Relaxed structures: Ca2GeS4

A uniaxial stress strained Ca2GeS4 along [001]. Positive strain is tensile. The atoms and the rest of the lattice relaxed, so that the only stress is the imposed one.

Ca2GeS4 (P21/m), -2.4% uniaxial strain along [001], relaxed in HSE06 (VASP):
{"group": "P2_1/m", "cell": {"a": 6.596, "b": 6.717, "c": 7.553, "beta": 106.84}, "sites": [["Ca", "2e", 0.2247, 0.75, 0.057], ["Ca", "2e", 0.2404, 0.75, 0.5587], ["Ge", "2e", 0.2452, 0.25, 0.8093], ["S", "2e", 0.4309, 0.25, 0.099], ["S", "2e", 0.4335, 0.25, 0.6149], ["S", "4f", 0.0149, 0.0014, 0.7493]]}

Ca2GeS4 (P21/m), -2.4% uniaxial strain along [001], relaxed in PBEsol (GPAW):
{"group": "P2_1/m", "cell": {"a": 6.531, "b": 6.581, "c": 7.464, "beta": 106.84}, "sites": [["Ca", "2e", 0.2297, 0.75, 0.0595], ["Ca", "2e", 0.2384, 0.75, 0.5577], ["Ge", "2e", 0.2404, 0.25, 0.8089], ["S", "2e", 0.4277, 0.25, 0.6073], ["S", "2e", 0.43, 0.25, 0.1048], ["S", "4f", 0.0061, 0.5047, 0.7487]]}

Ca2GeS4 (P21/m), -2.4% uniaxial strain along [001], relaxed in r2SCAN (VASP):
{"group": "P2_1/m", "cell": {"a": 6.586, "b": 6.7, "c": 7.542, "beta": 106.86}, "sites": [["Ca", "2e", 0.2258, 0.75, 0.0574], ["Ca", "2e", 0.2419, 0.75, 0.5592], ["Ge", "2e", 0.242, 0.25, 0.8084], ["S", "2e", 0.4288, 0.25, 0.0996], ["S", "2e", 0.4309, 0.25, 0.6131], ["S", "4f", 0.0118, 0.5002, 0.7488]]}

Ca2GeS4 (P21/m), -1.2% uniaxial strain along [001], relaxed in HSE06 (VASP):
{"group": "P2_1/m", "cell": {"a": 6.58, "b": 6.701, "c": 7.646, "beta": 107.12}, "sites": [["Ca", "2e", 0.2229, 0.75, 0.056], ["Ca", "2e", 0.2421, 0.75, 0.5595], ["Ge", "2e", 0.2448, 0.25, 0.8087], ["S", "2e", 0.4303, 0.25, 0.0963], ["S", "2e", 0.4347, 0.25, 0.6178], ["S", "4f", 0.014, 0.0007, 0.7483]]}

Ca2GeS4 (P21/m), -1.2% uniaxial strain along [001], relaxed in PBEsol (GPAW):
{"group": "P2_1/m", "cell": {"a": 6.513, "b": 6.569, "c": 7.555, "beta": 107.14}, "sites": [["Ca", "2e", 0.2274, 0.75, 0.0585], ["Ca", "2e", 0.2402, 0.75, 0.5585], ["Ge", "2e", 0.2403, 0.25, 0.8084], ["S", "2e", 0.4292, 0.25, 0.6103], ["S", "2e", 0.4298, 0.25, 0.1021], ["S", "4f", 0.0054, 0.5052, 0.7476]]}

Ca2GeS4 (P21/m), -1.2% uniaxial strain along [001], relaxed in r2SCAN (VASP):
{"group": "P2_1/m", "cell": {"a": 6.568, "b": 6.687, "c": 7.635, "beta": 107.14}, "sites": [["Ca", "2e", 0.2238, 0.75, 0.0564], ["Ca", "2e", 0.2436, 0.75, 0.5599], ["Ge", "2e", 0.2419, 0.25, 0.808], ["S", "2e", 0.4284, 0.25, 0.097], ["S", "2e", 0.4322, 0.25, 0.616], ["S", "4f", 0.0111, 0.5008, 0.7478]]}

Ca2GeS4 (P21/m), +1.2% uniaxial strain along [001], relaxed in HSE06 (VASP):
{"group": "P2_1/m", "cell": {"a": 6.545, "b": 6.67, "c": 7.831, "beta": 107.66}, "sites": [["Ca", "2e", 0.2196, 0.75, 0.0537], ["Ca", "2e", 0.2453, 0.75, 0.561], ["Ge", "2e", 0.2436, 0.25, 0.8074], ["S", "2e", 0.4283, 0.25, 0.0909], ["S", "2e", 0.4372, 0.25, 0.6236], ["S", "4f", 0.0121, 0.5008, 0.7461]]}

Ca2GeS4 (P21/m), +1.2% uniaxial strain along [001], relaxed in PBEsol (GPAW):
{"group": "P2_1/m", "cell": {"a": 6.476, "b": 6.548, "c": 7.739, "beta": 107.74}, "sites": [["Ca", "2e", 0.2228, 0.75, 0.0561], ["Ca", "2e", 0.2433, 0.75, 0.56], ["Ge", "2e", 0.2401, 0.25, 0.8072], ["S", "2e", 0.429, 0.25, 0.0967], ["S", "2e", 0.4324, 0.25, 0.6164], ["S", "4f", 0.0039, 0.5062, 0.7453]]}

Ca2GeS4 (P21/m), +1.2% uniaxial strain along [001], relaxed in r2SCAN (VASP):
{"group": "P2_1/m", "cell": {"a": 6.533, "b": 6.66, "c": 7.82, "beta": 107.68}, "sites": [["Ca", "2e", 0.22, 0.75, 0.0542], ["Ca", "2e", 0.2466, 0.75, 0.5613], ["Ge", "2e", 0.2414, 0.25, 0.8072], ["S", "2e", 0.427, 0.25, 0.0919], ["S", "2e", 0.4349, 0.25, 0.6218], ["S", "4f", 0.0096, 0.502, 0.7458]]}

Ca2GeS4 (P21/m), +2.4% uniaxial strain along [001], relaxed in HSE06 (VASP):
{"group": "P2_1/m", "cell": {"a": 6.528, "b": 6.656, "c": 7.924, "beta": 107.92}, "sites": [["Ca", "2e", 0.218, 0.75, 0.0524], ["Ca", "2e", 0.2465, 0.75, 0.5616], ["Ge", "2e", 0.2432, 0.25, 0.8068], ["S", "2e", 0.4271, 0.25, 0.0883], ["S", "2e", 0.4387, 0.25, 0.6265], ["S", "4f", 0.0113, 0.5014, 0.745]]}

Ca2GeS4 (P21/m), +2.4% uniaxial strain along [001], relaxed in PBEsol (GPAW):
{"group": "P2_1/m", "cell": {"a": 6.456, "b": 6.537, "c": 7.831, "beta": 108.03}, "sites": [["Ca", "2e", 0.2207, 0.75, 0.0548], ["Ca", "2e", 0.2449, 0.75, 0.5609], ["Ge", "2e", 0.2398, 0.25, 0.8065], ["S", "2e", 0.4281, 0.25, 0.0941], ["S", "2e", 0.4341, 0.25, 0.6193], ["S", "4f", 0.0031, 0.5068, 0.7441]]}

Ca2GeS4 (P21/m), +2.4% uniaxial strain along [001], relaxed in r2SCAN (VASP):
{"group": "P2_1/m", "cell": {"a": 6.515, "b": 6.649, "c": 7.913, "beta": 107.96}, "sites": [["Ca", "2e", 0.2181, 0.75, 0.0528], ["Ca", "2e", 0.2479, 0.75, 0.562], ["Ge", "2e", 0.2411, 0.25, 0.8066], ["S", "2e", 0.426, 0.25, 0.0894], ["S", "2e", 0.4365, 0.25, 0.6247], ["S", "4f", 0.0089, 0.5025, 0.7447]]}

Ca2GeS4 (P21/m), +2.4% uniaxial strain along [001], other dimensions held, relaxed in HSE06 (VASP):
{"group": "P2_1/m", "cell": {"a": 6.577, "b": 6.686, "c": 7.924, "beta": 107.78}, "sites": [["Ca", "2e", 0.2187, 0.75, 0.0526], ["Ca", "2e", 0.2453, 0.75, 0.5611], ["Ge", "2e", 0.2449, 0.25, 0.8074], ["S", "2e", 0.4284, 0.25, 0.0883], ["S", "2e", 0.4398, 0.25, 0.627], ["S", "4f", 0.0141, 0.5004, 0.7459]]}

Ca2GeS4 (P21/m), +2.4% uniaxial strain along [001], other dimensions held, relaxed in PBEsol (GPAW):
{"group": "P2_1/m", "cell": {"a": 6.509, "b": 6.559, "c": 7.831, "beta": 107.83}, "sites": [["Ca", "2e", 0.2217, 0.75, 0.0552], ["Ca", "2e", 0.2441, 0.75, 0.5603], ["Ge", "2e", 0.2412, 0.25, 0.8072], ["S", "2e", 0.429, 0.25, 0.094], ["S", "2e", 0.4349, 0.25, 0.6199], ["S", "4f", 0.0058, 0.5059, 0.7451]]}

Ca2GeS4 (P21/m), +2.4% uniaxial strain along [001], other dimensions held, relaxed in r2SCAN (VASP):
{"group": "P2_1/m", "cell": {"a": 6.565, "b": 6.674, "c": 7.913, "beta": 107.81}, "sites": [["Ca", "2e", 0.219, 0.75, 0.0532], ["Ca", "2e", 0.2471, 0.75, 0.5616], ["Ge", "2e", 0.2424, 0.25, 0.8071], ["S", "2e", 0.427, 0.25, 0.0893], ["S", "2e", 0.4371, 0.25, 0.6251], ["S", "4f", 0.0114, 0.5017, 0.7456]]}
